Relaxed structures from a DFT study of Zr on Te's site in TeO2 (P41212)

They can include metastable forms and reference structures, such as a clean host or a free molecule. Learned potentials proposed many of the starting structures, and made any amorphous part.

A periodic cell (O32Te15Zr, charge +2), relaxed in DD-RSH-CAM:
48
Lattice="-9.6885 0 0 0 -9.6885 0 -4.8443 -4.8443 7.7035" pbc="T T T"
Te -9.393 -4.735 0.034
O -3.054 -1.14 0.425
O -7.74 -5.834 0.504
O -8.254 -1.344 0.542
O -3.185 -5.92 0.611
O -8.722 -8.378 0.665
O -4.122 -8.395 1.379
O -4.187 -3.5 1.357
O -8.989 -3.69 1.503
Te -2.7 -2.319 1.813
Te -7.317 -6.975 1.918
Te -7.504 -2.301 1.911
Te -2.667 -7.022 2.01
O -10.64 -10.183 2.062
O -6.227 -10.384 2.479
O -11.16 -5.435 2.541
O -6.178 -5.574 2.705
O -8.752 -6.645 3.012
O -3.655 -11.359 3.237
O -8.588 -11.463 3.324
O -3.818 -6.561 3.403
Te -9.772 -9.844 3.683
Te -9.909 -5.065 3.849
Te -5.071 -9.916 3.852
Te -4.999 -4.927 4.01
O -11.406 -8.663 4.294
O -6.62 -3.746 4.374
O -6.511 -8.499 4.467
O -11.487 -3.909 4.686
O -10.418 -11.022 4.989
O -5.541 -11.072 5.223
O -10.278 -6.318 5.156
O -5.335 -5.796 5.631
Te -11.865 -7.511 5.687
Te -7.145 -12.354 5.79
Te -11.817 -12.16 5.779
Te -7.161 -7.538 5.886
O -8.536 -4.148 6.197
O -13.24 -8.965 6.32
O -8.339 -9.027 6.347
O -13.219 -13.568 7.033
O -10.763 -8.031 7.087
O -6.187 -13.108 7.157
O -10.676 -12.579 7.194
O -5.982 -7.878 7.277
Te -9.582 -14.239 7.667
Te -9.525 -9.527 7.7
Zr -5.051 -5.059 7.699

A periodic cell (O32Te15Zr), relaxed in DD-RSH-CAM:
48
Lattice="-9.6885 0 0 0 -9.6885 0 -4.8443 -4.8443 7.7035" pbc="T T T"
Te -9.476 -4.708 0.022
Te -4.646 -4.646 0
O -3.079 -1.111 0.471
O -7.963 -5.964 0.579
O -3.144 -5.958 0.583
O -8.153 -1.26 0.559
O -4.158 -8.39 1.366
O -8.914 -8.345 1.396
O -8.983 -3.628 1.446
O -4.128 -3.498 1.36
Te -7.478 -2.301 1.92
Te -2.586 -2.229 1.86
Te -7.487 -7.124 1.961
Te -2.63 -7.075 1.971
O -10.813 -10.321 2.235
O -6.189 -10.383 2.485
O -10.978 -5.561 2.467
O -6.115 -5.537 2.586
O -8.56 -11.462 3.322
O -3.653 -11.342 3.25
O -8.564 -6.576 3.358
O -3.719 -6.566 3.374
Te -9.815 -9.868 3.763
Te -5.043 -9.887 3.852
Te -9.872 -5.028 3.851
Te -5.024 -4.97 3.941
O -11.41 -8.561 4.33
O -11.416 -3.714 4.344
O -6.617 -3.712 4.382
O -6.497 -8.494 4.455
O -10.379 -10.956 5.122
O -5.54 -11.03 5.22
O -10.406 -6.131 5.238
O -5.475 -5.963 5.473
Te -11.964 -12.328 5.743
Te -11.92 -7.473 5.733
Te -7.146 -12.32 5.784
Te -7.073 -7.429 5.846
O -13.233 -9.003 6.338
O -8.341 -8.97 6.346
O -13.185 -4.069 6.305
O -8.47 -4.139 6.259
O -6.103 -12.996 7.143
O -10.805 -12.805 7.125
O -10.802 -7.988 7.12
O -5.953 -7.922 7.234
Zr -14.343 -14.346 7.699
Te -9.552 -14.32 7.681

A periodic cell (O32Te15Zr, charge -1, net moment 1 μB), relaxed in DD-RSH-CAM:
48
Lattice="-9.6885 0 0 0 -9.6885 0 -4.8443 -4.8443 7.7035" pbc="T T T"
Te -9.489 -4.706 0.043
Te -4.695 -4.668 0.098
O -3.44 -1.359 0.251
O -8.061 -1.247 0.543
O -8 -5.965 0.627
O -3.17 -6.036 0.589
O -1.205 -10.389 1.307
O -4.086 -8.507 1.391
O -8.933 -8.385 1.371
O -9.014 -3.604 1.45
O -4.183 -3.631 1.497
Te -2.476 -2.091 1.661
Te -7.461 -2.284 1.933
Te -7.558 -7.196 1.973
Te -2.623 -7.094 2.001
O -6.124 -10.41 2.459
O -11.021 -5.533 2.507
O -6.163 -5.619 2.703
O -3.43 -11.065 3.108
O -8.547 -11.438 3.331
O -8.659 -6.656 3.358
O -3.729 -6.603 3.395
Te -4.963 -9.869 3.8
Te -9.847 -9.879 3.917
Te -9.864 -5.022 3.864
Te -5.031 -4.965 3.972
O -11.401 -8.526 4.443
O -6.634 -3.707 4.385
O -11.261 -3.604 4.384
O -6.544 -8.575 4.482
O -5.409 -11.083 5.123
O -10.425 -6.083 5.277
O -10.192 -10.87 5.41
O -5.434 -5.891 5.556
Te -11.968 -12.326 5.8
Te -7.11 -12.277 5.776
Te -7.147 -7.498 5.843
Te -11.94 -7.431 5.824
O -13.122 -4.054 6.259
O -8.489 -4.043 6.281
O -13.23 -8.99 6.381
O -8.353 -8.944 6.456
O -6.034 -12.922 7.101
O -10.835 -12.714 7.228
O -10.819 -7.959 7.195
O -5.978 -7.944 7.214
Zr -14.41 -14.432 7.677
Te -9.602 -14.308 7.658

A periodic cell (O32Te15Zr, charge -2), relaxed in DD-RSH-CAM:
48
Lattice="-9.6885 0 0 0 -9.6885 0 -4.8443 -4.8443 7.7035" pbc="T T T"
Te -9.492 -4.734 0.061
Te -4.703 -4.712 0.156
O -3.545 -1.4 0.368
O -8.105 -1.246 0.54
O -3.151 -6.071 0.588
O -7.964 -5.926 0.661
O -1.273 -10.255 1.034
O -8.923 -8.356 1.268
O -4.063 -8.528 1.424
O -9.03 -3.607 1.451
O -4.183 -3.709 1.56
Te -2.377 -1.906 1.77
Te -7.467 -2.288 1.911
Te -7.576 -7.238 1.954
Te -2.583 -7.092 2.02
O -6.196 -10.359 2.44
O -10.994 -5.53 2.5
O -6.145 -5.653 2.769
O -3.549 -11.004 3.127
O -8.534 -11.539 3.338
O -8.676 -6.693 3.338
O -3.681 -6.579 3.406
Te -10.01 -10.082 3.839
Te -5.02 -9.806 3.772
Te -9.825 -5.05 3.869
Te -5 -4.916 3.97
O -11.511 -8.606 4.433
O -6.616 -3.67 4.362
O -11.163 -3.598 4.392
O -6.616 -8.533 4.506
O -5.462 -11.012 5.103
O -10.412 -6.139 5.252
O -10.149 -10.951 5.499
O -5.367 -5.779 5.606
Te -11.857 -12.258 5.786
Te -7.106 -12.238 5.751
Te -11.943 -7.479 5.811
Te -7.219 -7.547 5.924
O -13.025 -4.029 6.197
O -8.441 -4.053 6.322
O -13.256 -8.999 6.395
O -8.359 -8.983 6.503
O -5.957 -12.824 7.038
O -10.823 -8.011 7.184
O -5.985 -7.984 7.23
O -10.827 -12.7 7.282
Zr -14.369 -4.724 7.512
Te -9.579 -14.319 7.682

A periodic cell (O32Te15Zr, charge +4), relaxed in DD-RSH-CAM:
48
Lattice="-9.6885 0 0 0 -9.6885 0 -4.8443 -4.8443 7.7035" pbc="T T T"
Te -4.594 -4.383 0.079
O -1.854 -1.074 0.403
Zr -9.777 -9.613 0.637
O -3.221 -5.77 0.601
O -8.282 -1.233 0.717
O -8.024 -6.198 0.884
O -3.769 -2.962 0.971
O -4.107 -8.369 1.206
O -9.085 -3.614 1.371
Te -2.64 -7.009 1.84
Te -2.201 -2.215 1.85
Te -7.419 -2.416 1.854
O -8.812 -8.429 2.027
O -6.08 -10.515 2.097
Te -7.745 -6.995 2.502
O -11.163 -5.492 2.511
O -10.523 -10.371 2.573
O -6.119 -6.013 2.587
O -3.383 -10.938 2.946
O -3.69 -6.807 3.346
Te -4.946 -9.983 3.439
O -8.08 -11.732 3.608
O -8.77 -6.178 3.736
Te -4.977 -5.297 3.942
Te -10.224 -4.769 3.932
O -7.044 -8.092 3.97
Te -9.781 -9.78 4.184
O -6.544 -4.076 4.316
O -11.215 -8.521 4.45
O -11.932 -3.602 4.468
O -5.415 -11.264 4.707
Te -7.036 -12.314 5.329
O -10.534 -11.063 5.345
O -5.421 -6.414 5.336
O -10.754 -5.852 5.342
Te -11.984 -7.439 5.811
Te -7.097 -7.36 5.813
Te -12.083 -12.123 5.871
O -8.572 -3.942 6.062
O -8.553 -8.977 6.184
O -4.357 -13.71 6.488
O -12.981 -9.192 6.462
O -5.997 -8.452 6.803
O -5.564 -13.055 6.898
O -11.089 -13.035 7.176
O -10.798 -7.732 7.179
Te -9.597 -14.204 7.477
Te -14.29 -9.64 7.682

A periodic cell (O32Te15Zr, charge +4, net moment 2 μB), relaxed in HSE06:
48
Lattice="-9.6885 0 0 0 -9.6885 0 -4.8443 -4.8443 7.7035" pbc="T T T"
Te -9.409 -4.783 0.002
O -2.868 -1.089 0.404
O -7.833 -5.947 0.456
O -8.373 -1.37 0.519
O -8.801 -8.559 0.621
O -3.153 -5.944 0.574
O -4.178 -8.415 1.44
O -4.172 -3.433 1.376
O -8.97 -3.759 1.528
Te -2.633 -2.297 1.848
Te -7.573 -2.353 1.883
Te -2.636 -7.035 2.01
Te -7.235 -6.94 1.962
O -10.698 -10.266 2.14
O -6.186 -10.345 2.433
O -11.078 -5.466 2.486
O -6.094 -5.465 2.531
O -8.628 -6.656 3.141
O -3.579 -11.206 3.283
O -8.588 -11.486 3.358
O -3.789 -6.546 3.429
Te -9.752 -9.81 3.716
Te -9.876 -5.032 3.849
Te -5.092 -9.936 3.855
Te -4.964 -4.905 3.976
O -11.394 -8.636 4.267
O -6.641 -3.744 4.337
O -6.358 -8.419 4.423
O -11.496 -3.789 4.556
O -10.308 -10.94 5.162
O -10.309 -6.239 5.209
O -5.503 -11.031 5.275
O -5.418 -5.851 5.55
Te -11.779 -12.083 5.736
Te -11.876 -7.481 5.686
Te -7.198 -12.425 5.818
Te -7.144 -7.465 5.85
O -8.602 -4.135 6.172
O -13.264 -9.02 6.26
O -8.269 -9.008 6.33
O -13.399 -13.651 7.077
O -10.788 -8.001 7.123
O -6.211 -13.226 7.179
O -10.785 -12.674 7.239
O -5.941 -7.678 7.301
Te -9.624 -14.26 7.702
Te -9.496 -9.497 7.7
Zr -5.324 -5.333 7.698
